CaMgMnGa2 (P4/mmm)

This crystal was built from CaMgCoGa2 (P4/mmm) by replacing Co by Mn.

How was it computed?
Structure relaxed by PBEsol in the program VASP. Also run on that structure: r2SCAN (GPAW) and TASK (VASP). Relaxed separately: the machine-learned potential PET-OMat-S.

Computing times, on virtual CPUs of a shared Intel Xeon server
Method | k-points | One run
PBEsol (VASP) | 8×8×8 | not given
r2SCAN (GPAW) | 8×8×8 | 4.2 min on 8 CPUs
TASK (VASP) | 8×8×8 | not given
PET-OMat-S | n/a | under 1 s on 1 CPU
One run is the wall time to compute the 5-atom cell from scratch, at fixed geometry with those k-points, plus any analysis of its bands, orbitals and charges, which differs between methods.

A machine-learned potential finds that this structure, once disturbed, distorts and gains at least 54 meV per atom. The formation energy's elemental references include antiferromagnetic fcc Mn. TASK is a meta-GGA for band gaps, whose exchange depends strongly on the kinetic energy density, with LDA correlation. The density of states is a broadened average over interpolated bands, and can be 20% or more from the value at the Fermi level itself. Bulk CaMgMnGa2 was computed with parallel spins. At its relaxed geometry under PBEsol, the lower of two antiparallel starts ends within 15 meV per magnetic atom, so the true order is left open.

Where are the atoms?
The crystal is tetragonal (P4/mmm). Its primitive cell in extended XYZ format, in Å:
5
Lattice="4.6198 0 0 0 4.6198 0 0 0 4.7808" pbc="T T T"
Mg 2.31 2.31 0
Ca 0 0 0
Mn 2.31 2.31 2.39
Ga 0 2.31 2.39
Ga 2.31 0 2.39

What does the calculation predict?
Method | Formation energy (eV/atom) | Spin moment per atom (μB) | Volume per atom (Å³) | Density of states at E_F (states/eV per atom)
PBEsol | −0.062 | 0.12 | 20.41 | 0.47
PET-OMat-S | −0.070 | n/a | 21.42 | n/a
r2SCAN | n/a | 0.23 | n/a | 0.36
TASK | n/a | 0.43 | n/a | 0.43

It has no band gap in PBEsol, and the states at the Fermi level are mainly Mn d.

What is known of its stability?
At 0 K, PET-OMat-S finds it unstable, with imaginary vibration at the zone centre (down to 27i cm⁻¹).